Relaxed structures: CdSn5S6

In CdSn5S6, every Sn atom was replaced by Mg or Pb. Each began in the structure of CdSn5S6, and the atoms and the lattice relaxed within its symmetry.

CdMg5S6 (Cmm2), unstable to distortion according to a learned potential, relaxed in rev-vdW-DF2 (VASP):
{"group": "Cmm2", "cell": {"a": 6.709, "b": 19.692, "c": 3.698}, "sites": [["Cd", "2a", 0, 0, 0.8389], ["Mg", "2b", 0, 0.5, 0.8303], ["Mg", "4e", 0, 0.1446, 0.3333], ["Mg", "4e", 0, 0.3018, 0.8341], ["S", "4c", 0.25, 0.25, 0.3335], ["S", "8f", 0.2496, 0.404, 0.8323]]}

CdPb5S6 (Cmm2), held on the lattice of CdSn5S6, relaxed in rev-vdW-DF2 (VASP):
{"group": "Cmm2", "cell": {"a": 7.082, "b": 21.259, "c": 3.98}, "sites": [["Cd", "2a", 0, 0, 0.7938], ["Pb", "2b", 0, 0.5, 0.2328], ["Pb", "4e", 0, 0.1406, 0.297], ["Pb", "4e", 0, 0.3066, 0.7851], ["S", "4c", 0.25, 0.25, 0.2809], ["S", "8f", 0.2402, 0.4169, 0.8119]]}
